Relaxed structures: AlF3

One point defect at a time was put into AlF3: F vacancy; H interstitial. The perfect cell has 32 atoms. Its lattice was held, and the atoms relaxed.

A neutral F vacancy in AlF3 (R-3c), 32-atom cell, spin-polarized, relaxed in r2SCAN (VASP):
{"group": "C2", "cell": {"a": 10.043, "b": 9.748, "c": 6.998, "beta": 92.39}, "sites": [["Al", "4c", 0.0001, 0.0003, 0.25], ["Al", "4c", 0.0002, 0.4993, 0.2555], ["Al", "4c", 0.2498, 0.75, 0.7494], ["Al", "4c", 0.2498, 0.7499, 0.2507], ["F", "2a", 0, 0.4614, 0], ["F", "2a", 0, 0.9564, 0], ["F", "2b", 0, 0.0441, 0.5], ["F", "4c", 0.1014, 0.6482, 0.2155], ["F", "4c", 0.1021, 0.3511, 0.7077], ["F", "4c", 0.1025, 0.8529, 0.7059], ["F", "4c", 0.1027, 0.1477, 0.2056], ["F", "4c", 0.1471, 0.602, 0.7856], ["F", "4c", 0.1478, 0.898, 0.2934], ["F", "4c", 0.1478, 0.1023, 0.794], ["F", "4c", 0.1484, 0.3978, 0.2934], ["F", "4c", 0.2476, 0.7913, 0.9999], ["F", "4c", 0.2479, 0.2074, 0.4998]]}

A neutral H interstitial in AlF3 (R-3c), 32-atom cell, spin-polarized, relaxed in r2SCAN (VASP):
{"group": "R3", "cell": {"a": 9.748, "c": 12.478}, "sites": [["Al", "3a", 0, 0, 0.0001], ["Al", "3a", 0, 0, 0.5026], ["Al", "9b", 0.0021, 0.501, 0.0015], ["Al", "9b", 0.1677, 0.3355, 0.8345], ["F", "9b", 0, 0.2057, 0.2514], ["F", "9b", 0, 0.7836, 0.7514], ["F", "9b", 0.0403, 0.875, 0.4185], ["F", "9b", 0.0407, 0.374, 0.418], ["F", "9b", 0.0414, 0.1679, 0.9176], ["F", "9b", 0.0422, 0.6667, 0.918], ["F", "9b", 0.1653, 0.125, 0.0842], ["F", "9b", 0.1679, 0.0414, 0.5851], ["H", "3a", 0, 0, 0.7513]]}

A neutral H interstitial in AlF3 (R-3c), 32-atom cell, spin-polarized, relaxed in PBEsol (VASP):
{"group": "R3", "cell": {"a": 9.892, "c": 12.511}, "sites": [["Al", "3a", 0, 0, 0.0005], ["Al", "3a", 0, 0, 0.5022], ["Al", "9b", 0.0015, 0.5007, 0.0014], ["Al", "9b", 0.1673, 0.3349, 0.8346], ["F", "9b", 0, 0.2115, 0.2514], ["F", "9b", 0, 0.7803, 0.7514], ["F", "9b", 0.046, 0.8803, 0.4183], ["F", "9b", 0.0461, 0.3794, 0.418], ["F", "9b", 0.0467, 0.1678, 0.918], ["F", "9b", 0.0472, 0.6667, 0.918], ["F", "9b", 0.1657, 0.1197, 0.0844], ["F", "9b", 0.1678, 0.0467, 0.5847], ["H", "3a", 0, 0, 0.7512]]}
